Relaxed structures from a DFT study of Y on Nb's site in LiNbO3 (R3c)

They can include metastable forms and reference structures, such as a clean host or a free molecule. Learned potentials proposed many of the starting structures, and made any amorphous part.

A periodic cell (Li38Nb37O114Y, charge +1, atomic moments summing to 0.8 μB), relaxed in r2SCAN:
190
Lattice="7.7065 10.3818 4.6279 12.8441 -1.4831 -4.6279 -5.1376 11.8649 -4.6279" pbc="T T T"
O 6.016 10.465 -7.767
O 8.419 8.954 -7.706
O 8.92 11.676 -7.321
Li 10.331 8.877 -7.179
Li 5.04 8.816 -6.931
Li 7.631 13.499 -6.768
Nb 10.288 5.998 -6.262
Y 7.418 10.286 -6.168
Nb 2.597 10.387 -6.221
O 9.498 11.221 -6.189
Nb 10.296 14.869 -6.223
O 9.284 4.62 -5.351
O 9.563 7.603 -5.404
O 11.703 9.102 -5.38
O -0.897 10.206 -5.355
O 4.267 10.215 -5.352
O 12.189 11.945 -5.364
O 9.615 16.423 -5.363
O 12.17 3.032 -5.348
O 6.794 5.748 -5.343
O 11.911 5.813 -5.316
O 4.304 7.395 -5.308
O 6.501 8.673 -5.27
O 1.578 9.037 -5.339
O 1.918 11.937 -5.347
O 6.911 12.171 -5.305
O 4.146 13.505 -5.337
O 9.287 13.58 -5.291
O 11.968 14.667 -5.348
O 6.805 14.769 -5.331
O 11.859 17.931 -5.337
Li 10.302 2.992 -4.613
Li 2.524 7.409 -4.578
Li 7.693 7.366 -4.59
Li 12.893 7.425 -4.623
Li 0.102 11.773 -4.63
Li 5.099 11.918 -4.562
Li 7.736 16.321 -4.566
Li 12.851 16.331 -4.589
Li 10.385 12.085 -4.525
Nb -2.222 13.421 -4.151
Nb 7.78 4.474 -3.968
Nb 10.242 0.045 -3.926
Nb 12.86 4.462 -3.905
Nb 10.342 8.756 -3.852
Nb 0.027 8.859 -3.941
Nb 5.159 8.859 -3.884
Nb 7.631 13.311 -3.91
Nb 2.586 13.366 -3.907
Nb 12.879 13.376 -3.903
Nb 10.28 17.786 -3.887
Nb 15.388 17.811 -3.894
O 5.846 1.567 -3.092
O 6.042 4.335 -3.058
O 11.161 4.279 -3.053
O 8.396 6.025 -3.056
O -1.688 8.702 -3.069
O 13.693 8.702 -3.056
O 8.571 8.771 -3.14
O 10.893 10.431 -3.142
O -1.494 11.969 -3.147
O 8.693 11.963 -3.079
O 11.178 13.162 -3.055
O 8.574 -0.157 -3.04
O 10.962 1.561 -3.024
O 3.576 3.071 -3.039
O 8.693 3.106 -3.043
O 13.84 3.093 -3.025
O 3.244 5.95 -2.998
O 13.532 5.996 -3.008
O 11.248 7.442 -2.966
O 0.965 7.498 -3.034
O 3.393 8.675 -3.045
O 0.672 10.408 -3.026
O 5.814 10.437 -3.036
O 16.075 10.442 -3.044
O 3.563 12 -3.025
O 13.841 11.985 -3.03
O 0.901 13.186 -3.034
O 16.3 13.189 -3.018
O -1.832 14.906 -3.049
O 3.259 14.907 -3.03
O 8.348 14.94 -3.04
O 13.538 14.894 -3.022
O 0.996 16.437 -3.022
O 11.265 16.413 -3.037
O 16.388 16.447 -3.023
O 6.097 16.463 -2.999
O 3.459 17.636 -3.023
O 8.607 17.641 -3.026
O 13.704 17.612 -3.03
O 10.954 19.351 -3.029
O 6.072 7.513 -2.904
O 6.002 13.218 -2.938
Li 7.722 1.477 -2.295
Li 0.015 5.908 -2.285
Li 15.431 5.933 -2.294
Li 5.105 5.97 -2.262
Li 2.565 10.366 -2.312
Li 7.702 10.38 -2.274
Li 12.822 10.385 -2.319
Li 10.247 14.812 -2.323
Li 5.124 14.856 -2.253
Li 15.402 14.853 -2.306
Li 7.697 19.279 -2.288
Li 10.261 5.883 -2.222
Li 0.044 14.857 -2.248
Nb 5.263 3.103 -1.728
Nb -0.005 2.965 -1.584
Nb 10.284 3.001 -1.584
Nb 2.582 7.442 -1.609
Nb 7.702 7.417 -1.59
Nb 17.959 7.434 -1.59
Nb -0.01 11.892 -1.626
Nb 5.127 11.873 -1.572
Nb 10.257 11.853 -1.62
Nb 15.4 11.864 -1.599
Nb 2.581 16.335 -1.586
Nb 7.717 16.27 -1.609
Nb 12.808 16.329 -1.56
Nb 5.133 20.777 -1.584
Nb 12.901 7.406 -1.543
O 4.294 1.575 -0.809
O 17.276 8.992 -0.762
O 11.945 11.651 -0.774
O 1.893 0.09 -0.658
O 6.839 2.812 -0.737
O 4.471 4.5 -0.729
O 9.582 4.554 -0.736
O 1.538 6.077 -0.723
O 6.749 6.057 -0.685
O 11.883 6.062 -0.676
O 4.238 7.224 -0.709
O 9.395 7.264 -0.736
O 14.562 7.275 -0.693
O 1.868 8.957 -0.715
O 7.038 8.969 -0.724
O 12.163 8.955 -0.727
O 4.121 10.498 -0.715
O 9.28 10.492 -0.73
O 14.428 10.496 -0.723
O 19.596 10.5 -0.681
O 1.637 11.668 -0.721
O 6.811 11.688 -0.714
O 17.102 11.705 -0.744
O 4.44 13.393 -0.665
O 9.579 13.376 -0.733
O 14.735 13.411 -0.716
O 11.846 14.908 -0.729
O 1.589 14.959 -0.714
O 6.706 14.959 -0.679
O 4.252 16.138 -0.701
O 9.382 16.114 -0.703
O 1.884 17.86 -0.717
O 7.043 17.862 -0.742
O 4.144 19.419 -0.722
O 1.664 20.574 -0.735
O 1.681 2.767 -0.65
Li 12.84 13.317 -0.071
Li 2.558 4.515 0.01
Li 5.134 8.902 0.016
Li 10.28 8.905 0.032
Li 15.428 8.915 0.046
Li 2.558 13.342 0.025
Li 7.705 13.345 0.033
Li 5.154 17.812 -0.017
Li 7.732 4.468 0.056
Nb 5.154 5.943 0.734
Nb 10.278 5.953 0.731
Nb 2.554 10.378 0.718
Nb 7.697 10.385 0.721
Nb 12.849 10.382 0.716
Nb 5.133 14.84 0.746
Nb 10.284 14.826 0.712
O 3.46 5.77 1.578
O 5.82 7.487 1.592
O 10.947 7.504 1.598
O 3.545 9.018 1.594
O 8.694 9.041 1.614
O 13.828 9.032 1.605
O 6.022 10.212 1.588
O 11.167 10.222 1.591
O 8.388 11.927 1.602
O 6.13 13.476 1.632
O 8.614 14.621 1.608
O 5.81 16.385 1.64
Li 10.267 11.873 2.164
Li 5.11 11.862 2.315
Li 7.699 7.434 2.352
Li 7.68 10.304 4.559

A periodic cell (Li38Nb37O114Y, charge +3, atomic moments summing to 0.9 μB), relaxed in r2SCAN:
190
Lattice="7.7065 10.3818 4.6279 12.8441 -1.4831 -4.6279 -5.1376 11.8649 -4.6279" pbc="T T T"
O 5.903 10.363 -7.853
O 8.534 8.822 -7.786
O 8.522 11.752 -7.691
Li 7.736 13.456 -7.128
Li 10.355 8.819 -7.042
Y 7.528 10.167 -6.546
Nb 10.262 5.951 -6.215
Nb 2.605 10.375 -6.195
Nb 10.293 14.832 -6.235
O 5.031 7.736 -5.584
O 6.316 8.475 -5.482
O 6.882 5.71 -5.36
O 9.553 7.545 -5.381
O 11.717 9.088 -5.352
O 12.136 11.944 -5.353
O 6.824 14.501 -5.384
O 12.16 3.025 -5.346
O 9.303 4.572 -5.341
O 11.93 5.783 -5.328
O 1.598 9.012 -5.325
O -0.893 10.208 -5.347
O 4.275 10.257 -5.288
O 1.869 11.906 -5.325
O 4.121 13.432 -5.337
O 9.247 13.437 -5.345
O 11.946 14.662 -5.327
O 9.584 16.348 -5.318
O 11.835 17.931 -5.338
O 9.258 10.48 -5.072
Li 12.889 16.351 -4.782
Li 7.681 16.359 -4.653
Li 10.29 2.979 -4.649
Li 12.855 7.425 -4.616
Li -0.039 11.875 -4.643
Li 7.724 7.283 -4.523
Li 2.369 7.396 -4.467
O 8.057 10.932 -4.472
Li 10.356 12.001 -4.536
Li 4.909 11.901 -4.417
Nb 10.186 0.008 -3.972
Nb 12.858 13.247 -3.981
Nb 15.485 17.697 -4.037
Nb 7.709 4.411 -3.904
Nb 12.831 4.461 -3.912
Nb 10.296 8.839 -3.854
Nb -0.007 8.912 -3.912
Nb -2.638 13.348 -3.902
Nb 2.514 13.342 -3.915
Nb 7.784 13.514 -3.898
Nb 10.257 17.773 -3.903
Nb 5.086 8.935 -3.774
O 13.775 17.514 -3.206
O 3.252 6.049 -3.068
O 3.373 8.72 -3.072
O 8.565 8.668 -3.074
O 13.712 8.698 -3.054
O 16.088 10.429 -3.068
O 6.075 13.086 -3.149
O 16.327 13.135 -3.056
O 13.65 14.818 -3.06
O 3.266 14.871 -3.061
O 0.986 16.413 -3.051
O 6.17 16.404 -3.061
O 16.436 16.371 -3.069
O 3.477 17.576 -3.081
O 8.546 -0.172 -3.038
O 10.983 1.435 -2.992
O 5.819 1.529 -3.003
O 8.722 3.03 -3.042
O 3.575 3.112 -3.036
O 13.856 3.122 -3.034
O 6.042 4.248 -3.045
O 11.175 4.217 -3.025
O 8.374 5.96 -3.024
O 13.524 5.993 -3.031
O 0.96 7.537 -3.032
O 6.062 7.54 -2.967
O 11.245 7.491 -3.003
O -1.672 8.7 -3.035
O 10.935 10.431 -2.984
O 0.651 10.458 -3.009
O 5.855 10.462 -3.038
O 13.84 11.942 -3.048
O -1.638 11.985 -3.02
O 3.543 12.002 -3.019
O 0.84 13.175 -3.028
O 11.228 13.176 -3.02
O -1.915 14.877 -3.018
O 8.464 14.952 -3.005
O 8.584 17.629 -3.025
O 10.904 19.342 -3.034
O 8.735 12.158 -2.864
O 11.296 16.494 -2.943
Li 12.744 19.1 -2.736
Li 7.668 1.466 -2.281
Li -0.014 5.933 -2.288
Li 5.124 5.906 -2.291
Li 10.275 5.871 -2.265
Li 15.411 5.923 -2.304
Li 12.86 10.339 -2.267
Li 2.538 10.403 -2.27
Li 7.749 10.392 -2.345
Li -0.019 14.844 -2.342
Li 5.164 14.811 -2.333
Li 15.549 14.754 -2.295
Li 7.725 19.301 -2.295
Li 10.333 14.858 -2.214
Nb 13.023 16.12 -1.79
Nb 10.229 2.912 -1.621
Nb -0.015 2.966 -1.609
Nb 5.115 2.953 -1.582
Nb 2.551 7.392 -1.572
Nb 7.708 7.404 -1.577
Nb 12.867 7.412 -1.581
Nb 17.969 7.415 -1.623
Nb 15.403 11.831 -1.615
Nb -0.019 11.858 -1.63
Nb 5.154 11.886 -1.576
Nb 2.61 16.258 -1.639
Nb 7.689 16.367 -1.563
Nb 5.149 20.766 -1.624
Nb 10.352 11.847 -1.535
O 17.238 8.966 -0.811
O 19.531 10.506 -0.762
O 4.478 13.433 -0.757
O 1.908 17.827 -0.826
O 4.174 19.337 -0.816
O 1.67 20.562 -0.771
O 1.882 0.049 -0.738
O 4.122 1.614 -0.707
O 1.664 2.785 -0.729
O 6.809 2.782 -0.718
O 4.44 4.517 -0.733
O 9.633 4.456 -0.726
O 1.56 6.039 -0.722
O 6.709 6.043 -0.715
O 11.852 6.039 -0.737
O 4.221 7.243 -0.713
O 9.385 7.213 -0.719
O 14.523 7.223 -0.71
O 1.874 8.969 -0.746
O 7.044 8.963 -0.731
O 12.172 8.96 -0.725
O 4.147 10.514 -0.741
O 9.325 10.507 -0.697
O 14.432 10.477 -0.715
O 1.622 11.678 -0.722
O 6.829 11.699 -0.725
O 12.026 11.718 -0.692
O 17.095 11.697 -0.748
O 9.671 13.445 -0.715
O 14.747 13.382 -0.733
O 1.592 14.919 -0.745
O 6.736 14.951 -0.738
O 11.901 15.063 -0.717
O 4.271 16.13 -0.735
O 9.376 16.166 -0.709
O 6.997 17.889 -0.71
Li 2.552 4.436 0.016
Li 7.718 4.442 0.001
Li 5.148 8.893 0.022
Li 10.291 8.887 0.023
Li 15.398 8.867 0.026
Li 2.61 13.326 0.006
Li 7.74 13.352 0.004
Li 5.158 17.778 0.022
Li 12.871 13.355 0.065
Nb 5.142 5.91 0.713
Nb 10.303 5.926 0.715
Nb 2.56 10.358 0.708
Nb 7.715 10.385 0.709
Nb 12.873 10.362 0.745
Nb 5.16 14.848 0.718
Nb 10.271 14.847 0.726
O 3.464 5.735 1.625
O 5.803 7.464 1.57
O 10.983 7.465 1.573
O 3.546 8.995 1.561
O 8.705 9.019 1.582
O 13.835 9.01 1.629
O 6.034 10.195 1.568
O 11.174 10.197 1.589
O 8.397 11.925 1.588
O 6.148 13.47 1.568
O 8.612 14.671 1.593
O 5.831 16.375 1.615
Li 7.708 7.388 2.249
Li 5.146 11.852 2.286
Li 10.272 11.865 2.329
Li 7.68 10.38 4.332

A periodic cell (Li16Nb15O48Y, charge +4), relaxed in HSE06:
80
Lattice="-5.1376 -8.8986 0 -10.2753 0 0 -5.1376 -2.9662 -9.2559" pbc="T T T"
Nb -18.041 -10.488 -8.601
Nb -15.341 -5.977 -8.609
Nb -10.29 -5.897 -8.556
Nb -12.901 -10.354 -8.546
O -6.716 -6.211 -7.767
O -6.901 -2.923 -7.807
O -14.544 -10.619 -7.664
O -9.395 -10.514 -7.718
O -14.386 -7.324 -7.675
O -11.915 -6.231 -7.69
O -14.599 -4.53 -7.723
O -17.297 -8.893 -7.649
O -9.211 -7.132 -7.632
O -9.735 -4.384 -7.626
O -11.931 -2.794 -7.632
O -12.181 -8.978 -7.523
Li -10.234 -8.752 -7.34
Li -7.833 -4.563 -7.324
Li -15.367 -8.985 -6.954
Li -12.686 -4.553 -7.045
Y -5.259 -3.127 -6.491
Nb -7.566 -7.571 -6.45
Nb -12.971 -7.371 -6.27
Nb -10.278 -2.92 -6.207
O -7.791 -5.563 -5.555
O -16.049 -10.287 -5.36
O -8.79 -8.625 -5.416
O -13.516 -5.841 -5.385
O -6.556 -4.806 -5.44
O -13.851 -8.691 -5.299
O -16.363 -7.653 -5.336
O -11.213 -7.528 -5.342
O -11.447 -4.182 -5.333
O -8.715 -3.136 -5.256
O -3.582 -2.836 -4.969
Li -17.863 -10.136 -4.693
Li -10.495 -5.701 -4.596
Li -15.431 -6.041 -4.522
Li -7.986 -1.451 -4.486
O -4.647 -2.336 -4.177
Nb -10.303 -8.513 -4.02
Nb -15.442 -8.882 -3.898
Nb -12.819 -4.478 -3.819
Nb -7.774 -4.428 -3.761
O -4.165 -1.327 -3.316
O -11.826 -9.143 -3.161
O -6.825 -9.166 -3.061
O -9.464 -4.68 -3.077
O -4.249 -4.721 -3.068
O -7.043 -2.872 -3.066
O -14.84 -7.368 -3.002
O -9.544 -7.265 -3.008
O -11.847 -5.833 -3.024
O -9.271 -1.282 -3.028
O -6.799 -5.731 -2.922
O -12.215 -3.002 -2.884
Li -10.273 -2.96 -2.369
Li -12.887 -7.424 -2.345
Li -7.639 -7.439 -2.25
Li -5.169 -3.1 -2.222
Nb -5.134 -5.93 -1.567
Nb -7.677 -1.487 -1.632
Nb -2.492 -1.48 -1.558
Nb -10.297 -5.925 -1.524
O -8.403 -8.855 -0.838
O -13.477 -8.823 -0.779
O -10.919 -4.374 -0.75
O -8.677 -2.821 -0.796
O -11.29 -7.253 -0.714
O -6.177 -7.224 -0.707
O -13.778 -6.107 -0.7
O -8.66 -6.111 -0.663
O -5.757 -4.386 -0.707
O -3.606 -2.745 -0.732
O -11.175 -1.657 -0.675
O -6.08 -1.668 -0.721
Li -15.447 -8.839 -0.247
Li -12.853 -4.383 -0.156
Li -7.641 -4.434 -0.053
Li -10.264 -8.884 -0.021

A periodic cell (Li16Nb15O48Y, charge +3, net moment 1 μB), relaxed in HSE06:
80
Lattice="-5.1376 -8.8986 0 -10.2753 0 0 -5.1376 -2.9662 -9.2559" pbc="T T T"
Li -15.431 -11.847 -9.228
Li -12.77 -7.403 -9.246
Nb -18.052 -10.457 -8.592
Nb -12.961 -10.341 -8.552
Nb -15.323 -6.018 -8.63
Nb -10.292 -5.888 -8.557
O -6.691 -6.199 -7.76
O -14.543 -4.558 -7.8
O -7.063 -2.96 -7.825
O -9.384 -10.41 -7.691
O -17.279 -8.873 -7.656
O -14.358 -7.321 -7.693
O -11.896 -6.242 -7.658
O -14.59 -10.568 -7.642
O -9.193 -7.094 -7.59
O -9.768 -4.355 -7.632
O -11.962 -2.779 -7.609
O -12.171 -8.982 -7.547
Li -7.889 -4.618 -7.324
Li -10.257 -8.687 -7.168
Li -12.705 -4.574 -7.035
Li -15.343 -8.929 -6.924
Y -5.319 -3.123 -6.734
Nb -7.557 -7.579 -6.423
Nb -12.872 -7.422 -6.219
Nb -10.306 -2.907 -6.185
O -7.799 -5.57 -5.546
O -8.729 -8.632 -5.363
O -6.559 -4.796 -5.438
O -16.109 -10.307 -5.312
O -13.86 -8.733 -5.329
O -11.195 -7.694 -5.338
O -16.314 -7.626 -5.348
O -13.473 -5.884 -5.348
O -11.416 -4.226 -5.323
O -8.728 -3.116 -5.254
O -3.692 -3.068 -5.112
Li -10.482 -5.834 -4.566
O -4.852 -2.77 -4.57
Li -7.669 -10.197 -4.51
Li -15.387 -6.016 -4.545
Li -7.962 -1.447 -4.477
Nb -15.426 -8.853 -3.908
Nb -10.181 -8.659 -3.845
Nb -12.786 -4.513 -3.812
Nb -7.772 -4.398 -3.766
O -11.833 -9.125 -3.1
O -9.459 -4.652 -3.081
O -7.032 -2.84 -3.077
O -6.749 -9.091 -2.991
O -14.82 -7.353 -2.992
O -9.528 -7.213 -3.009
O -11.832 -5.864 -3.011
O -4.209 -4.732 -3.041
O -12.271 -2.951 -2.975
O -9.262 -1.255 -3.014
O -4.059 -1.136 -3.048
O -6.787 -5.689 -2.91
Li -5.067 -2.946 -2.435
Li -12.883 -7.431 -2.33
Li -10.327 -2.899 -2.349
Li -7.627 -7.382 -2.23
Nb -5.135 -5.895 -1.551
Nb -7.669 -1.483 -1.627
Nb -2.585 -1.418 -1.564
Nb -10.288 -5.928 -1.534
O -13.473 -8.806 -0.773
O -8.421 -8.784 -0.783
O -10.938 -4.372 -0.784
O -8.667 -2.835 -0.829
O -11.268 -7.242 -0.691
O -6.167 -7.212 -0.711
O -13.763 -6.089 -0.701
O -8.645 -6.075 -0.668
O -5.76 -4.373 -0.676
O -3.603 -2.734 -0.697
O -11.207 -1.676 -0.742
O -6.09 -1.65 -0.684
Li -15.437 -8.874 -0.649
Li -2.573 -4.362 -0.129

A periodic cell (Li16Nb15O48Y, charge +2), relaxed in HSE06:
80
Lattice="-5.1376 -8.8986 0 -10.2753 0 0 -5.1376 -2.9662 -9.2559" pbc="T T T"
Nb -17.939 -10.351 -8.615
Nb -10.275 -5.889 -8.592
Nb -12.883 -10.372 -8.527
Nb -15.415 -5.957 -8.547
O -9.363 -10.532 -7.867
O -9.226 -7.207 -7.764
O -14.553 -10.583 -7.684
O -17.36 -8.86 -7.663
O -14.415 -7.306 -7.659
O -11.913 -6.236 -7.717
O -14.587 -4.534 -7.703
O -6.907 -2.896 -7.721
O -11.898 -2.808 -7.685
O -6.75 -6.142 -7.607
O -9.712 -4.411 -7.634
O -12.157 -8.977 -7.516
Li -10.189 -8.811 -7.43
Li -12.68 -4.544 -7.109
Li -15.474 -8.92 -6.974
Li -7.805 -4.478 -6.905
Y -5.164 -3.043 -6.478
Nb -12.961 -7.368 -6.274
Nb -7.756 -7.394 -6.282
Nb -10.329 -2.902 -6.266
O -8.911 -8.785 -5.489
O -16.068 -10.28 -5.376
O -8.474 -5.965 -5.357
O -13.513 -5.845 -5.386
O -11.475 -4.171 -5.371
O -13.865 -8.693 -5.32
O -16.459 -7.655 -5.309
O -11.239 -7.473 -5.325
O -6.32 -4.421 -5.295
O -8.766 -3.198 -5.325
O -3.557 -2.809 -4.895
Li -7.601 -10.088 -4.711
Li -10.304 -5.65 -4.721
Li -5.19 -5.91 -4.613
Li -8.001 -1.523 -4.494
O -4.609 -2.321 -4.081
Nb -10.308 -8.521 -4.049
Nb -7.648 -4.508 -3.953
Nb -15.429 -8.873 -3.918
Nb -12.781 -4.485 -3.811
O -4.108 -1.285 -3.251
O -11.825 -9.228 -3.244
O -9.42 -4.733 -3.057
O -4.202 -4.731 -3.053
O -9.292 -1.302 -3.051
O -6.804 -9.171 -3.043
O -14.804 -7.388 -3.022
O -11.826 -5.844 -3.032
O -6.742 -5.805 -2.976
O -7.138 -2.95 -3.047
O -9.535 -7.375 -2.937
O -12.153 -3.019 -2.858
Li -10.187 -3.003 -2.409
Li -12.846 -7.435 -2.301
Li -5.218 -3.131 -2.254
Li -7.636 -7.446 -2.245
Nb -5.145 -5.944 -1.603
Nb -10.226 -5.841 -1.58
Nb -7.702 -1.523 -1.641
Nb -2.474 -1.492 -1.544
O -8.375 -8.864 -0.804
O -13.419 -8.839 -0.85
O -11.267 -7.214 -0.765
O -13.77 -6.119 -0.76
O -5.774 -4.406 -0.75
O -3.596 -2.765 -0.76
O -6.059 -1.699 -0.759
O -6.164 -7.242 -0.703
O -8.629 -6.098 -0.655
O -10.927 -4.371 -0.686
O -8.708 -2.804 -0.749
O -11.174 -1.634 -0.622
Li -15.316 -8.802 -0.233
Li -10.282 -8.86 -0.107
Li -7.659 -4.404 -0.085
Li -2.616 -4.44 -0.053

A periodic cell (Li16Nb15O48Y, charge +1, net moment 1 μB), relaxed in HSE06:
80
Lattice="-5.1376 -8.8986 0 -10.2753 0 0 -5.1376 -2.9662 -9.2559" pbc="T T T"
Li -17.966 -7.406 -9.241
Li -12.806 -7.382 -9.237
Nb -17.608 -10.324 -8.76
Nb -15.433 -5.965 -8.56
Nb -12.878 -10.344 -8.525
Nb -10.249 -5.972 -8.535
O -14.759 -4.447 -7.765
O -6.846 -2.881 -7.78
O -17.285 -8.875 -7.669
O -14.423 -7.251 -7.651
O -11.923 -6.177 -7.698
O -6.806 -6.166 -7.679
O -11.731 -2.829 -7.749
O -14.489 -10.569 -7.642
O -12.221 -8.857 -7.598
O -9.28 -7.295 -7.649
O -9.655 -4.449 -7.644
O -9.01 -10.65 -7.286
Li -12.787 -4.482 -7.225
Li -7.827 -4.558 -6.98
Li -15.387 -8.869 -6.885
Li -10.386 -8.745 -6.751
Nb -7.722 -7.397 -6.2
Nb -12.87 -7.34 -6.223
Y -5.433 -3.062 -6.222
Nb -10.269 -2.961 -6.216
O -13.621 -2.201 -6.173
O -13.522 -5.722 -5.398
O -8.636 -3.197 -5.36
O -15.992 -10.321 -5.33
O -11.037 -10.101 -5.279
O -8.73 -8.679 -5.307
O -13.86 -8.638 -5.311
O -16.368 -7.642 -5.31
O -11.273 -7.494 -5.309
O -8.439 -5.937 -5.335
O -11.395 -4.204 -5.346
O -6.278 -4.637 -5.205
Li -10.226 -5.962 -4.657
Li -12.889 -10.322 -4.59
Li -7.582 -10.168 -4.556
Li -15.387 -6.013 -4.586
Nb -10.348 -8.957 -3.905
Nb -15.4 -8.889 -3.903
Nb -7.615 -4.505 -3.9
Nb -12.782 -4.593 -3.831
O -9.431 -4.662 -3.082
O -4.218 -4.643 -3.082
O -12.285 -2.928 -3.136
O -6.771 -9.127 -3.042
O -14.779 -7.344 -3.021
O -9.662 -7.339 -3.05
O -7.072 -2.95 -3.033
O -9.263 -1.288 -3.013
O -4.158 -1.345 -3.043
O -11.942 -9.091 -2.929
O -11.898 -5.863 -2.934
O -6.774 -5.812 -2.858
Li -12.894 -7.486 -2.368
Li -7.751 -7.506 -2.366
Li -10.296 -2.924 -2.359
Li -5.145 -3.003 -2.276
Nb -10.097 -5.855 -1.715
Nb -5.145 -5.984 -1.553
Nb -7.707 -1.491 -1.563
Nb -2.608 -1.499 -1.616
O -8.34 -8.854 -0.776
O -11.114 -7.313 -0.754
O -11.229 -1.778 -0.793
O -13.743 -6.216 -0.664
O -8.558 -6.125 -0.715
O -10.913 -4.479 -0.737
O -5.736 -4.438 -0.706
O -8.717 -2.833 -0.747
O -3.583 -2.816 -0.711
O -6.072 -1.745 -0.706
O -13.471 -8.876 -0.629
O -6.056 -7.277 -0.618
Li -10.318 -0.148 -0.114
Li -5.053 -0.118 -0.016

A periodic cell (Li16Nb15O48Y), relaxed in HSE06:
80
Lattice="-5.1376 -8.8986 0 -10.2753 0 0 -5.1376 -2.9662 -9.2559" pbc="T T T"
Li -12.825 -7.381 -9.243
Li -7.701 -7.41 -9.246
Nb -17.708 -10.328 -8.66
Nb -15.445 -5.981 -8.577
Nb -12.852 -10.341 -8.52
Nb -10.261 -5.951 -8.528
O -14.787 -4.474 -7.801
O -6.798 -2.856 -7.786
O -11.657 -2.812 -7.783
O -17.256 -8.844 -7.67
O -14.42 -7.261 -7.668
O -9.289 -7.287 -7.66
O -6.82 -6.162 -7.687
O -11.93 -6.125 -7.688
O -14.452 -10.561 -7.627
O -12.199 -8.833 -7.614
O -9.62 -4.448 -7.643
O -8.926 -10.708 -7.251
Li -12.862 -4.34 -7.102
Li -7.777 -4.534 -6.962
Li -15.376 -8.866 -6.898
Li -10.311 -8.833 -6.78
Nb -7.733 -7.393 -6.206
Nb -12.856 -7.334 -6.236
Nb -10.271 -2.966 -6.214
Y -5.34 -3.038 -6.212
O -13.535 -2.502 -6.075
O -13.531 -5.717 -5.409
O -8.637 -3.189 -5.353
O -15.981 -10.317 -5.345
O -11.065 -10.088 -5.283
O -8.743 -8.669 -5.321
O -13.861 -8.618 -5.32
O -16.376 -7.631 -5.31
O -11.274 -7.479 -5.308
O -8.443 -5.932 -5.339
O -11.338 -4.237 -5.328
O -6.291 -4.612 -5.215
Li -7.658 -10.249 -4.692
Li -12.9 -10.316 -4.599
Li -15.412 -6.001 -4.59
Li -10.225 -5.948 -4.632
Nb -10.362 -8.961 -3.923
Nb -15.421 -8.888 -3.908
Nb -12.795 -4.583 -3.854
Nb -7.636 -4.488 -3.908
O -6.792 -9.125 -3.06
O -9.429 -4.691 -3.073
O -4.228 -4.643 -3.08
O -12.291 -2.933 -3.143
O -14.786 -7.349 -3.019
O -9.679 -7.349 -3.04
O -7.074 -2.943 -3.035
O -9.276 -1.288 -3.026
O -4.181 -1.345 -3.046
O -11.952 -9.088 -2.934
O -11.923 -5.853 -2.946
O -6.774 -5.804 -2.874
Li -7.754 -7.489 -2.355
Li -10.302 -2.961 -2.357
Li -12.887 -7.488 -2.297
Li -5.155 -2.993 -2.273
Nb -10.136 -5.898 -1.688
Nb -5.161 -5.97 -1.563
Nb -7.72 -1.492 -1.567
Nb -2.616 -1.493 -1.632
O -8.348 -8.855 -0.774
O -10.93 -4.464 -0.763
O -8.724 -2.844 -0.766
O -11.243 -1.77 -0.808
O -11.193 -7.277 -0.739
O -6.078 -7.278 -0.653
O -8.579 -6.132 -0.71
O -5.754 -4.432 -0.705
O -3.594 -2.811 -0.727
O -6.075 -1.737 -0.713
O -13.485 -8.887 -0.647
O -13.781 -6.21 -0.634
Li -10.322 -0.15 -0.077
Li -5.095 -0.059 -0.033

A periodic cell (Li16Nb15O48Y, charge -1, net moment 1 μB), relaxed in HSE06:
80
Lattice="-5.1376 -8.8986 0 -10.2753 0 0 -5.1376 -2.9662 -9.2559" pbc="T T T"
Nb -17.945 -10.358 -8.573
Nb -12.891 -10.389 -8.586
Nb -15.423 -5.935 -8.559
Nb -10.274 -5.925 -8.526
O -9.33 -10.475 -7.789
O -6.81 -2.842 -7.784
O -14.513 -10.587 -7.682
O -12.233 -8.856 -7.723
O -17.324 -8.845 -7.669
O -14.425 -7.29 -7.665
O -9.268 -7.251 -7.664
O -6.764 -6.155 -7.659
O -14.676 -4.484 -7.734
O -9.62 -4.418 -7.661
O -11.831 -2.791 -7.673
O -11.895 -6.159 -7.635
Li -15.45 -8.931 -6.965
Li -10.295 -8.86 -7.033
Li -7.687 -4.472 -6.928
Li -12.801 -4.428 -6.921
Nb -12.933 -7.451 -6.291
Y -5.129 -2.948 -6.289
Nb -7.739 -7.433 -6.204
Nb -10.268 -2.983 -6.22
O -13.888 -8.744 -5.358
O -11.22 -7.774 -5.384
O -11.189 -4.329 -5.351
O -16.047 -10.356 -5.335
O -11.135 -9.994 -5.345
O -8.694 -8.779 -5.34
O -16.364 -7.64 -5.325
O -13.454 -5.962 -5.349
O -8.416 -5.959 -5.333
O -6.281 -4.468 -5.296
O -13.525 -3.223 -5.287
O -8.633 -3.147 -5.346
Li -12.94 -10.357 -4.595
Li -10.249 -5.89 -4.556
Li -5.159 -5.95 -4.624
Li -12.808 -1.502 -4.646
Nb -15.437 -8.895 -3.912
Nb -12.853 -4.377 -3.933
Nb -7.617 -4.448 -3.941
Nb -10.268 -8.894 -3.839
O -9.596 -7.358 -3.061
O -11.795 -5.781 -3.088
O -9.339 -4.671 -3.055
O -7.038 -2.892 -3.051
O -4.164 -1.384 -3.061
O -6.792 -9.131 -3.035
O -14.784 -7.384 -3.043
O -6.715 -5.769 -2.963
O -4.203 -4.669 -3.044
O -9.264 -1.298 -3.035
O -11.886 -9.063 -2.929
O -12.162 -2.943 -2.949
Li -10.222 -2.997 -2.352
Li -12.815 -7.357 -2.334
Li -7.714 -7.393 -2.304
Li -5.135 -2.996 -2.275
Nb -10.29 -5.883 -1.672
Nb -5.133 -5.935 -1.6
Nb -7.709 -1.481 -1.585
Nb -2.56 -1.495 -1.591
O -8.391 -8.862 -0.783
O -11.281 -7.222 -0.763
O -8.654 -6.156 -0.766
O -13.748 -6.123 -0.765
O -8.705 -2.831 -0.758
O -13.489 -8.878 -0.712
O -6.131 -7.249 -0.74
O -10.918 -4.39 -0.741
O -5.756 -4.408 -0.715
O -3.571 -2.796 -0.712
O -11.216 -1.674 -0.689
O -6.079 -1.71 -0.689
Li -7.704 -4.492 -0.083
Li -10.305 -8.869 -0.021
Li -5.137 -8.861 -0.018
Li -12.834 -4.45 0
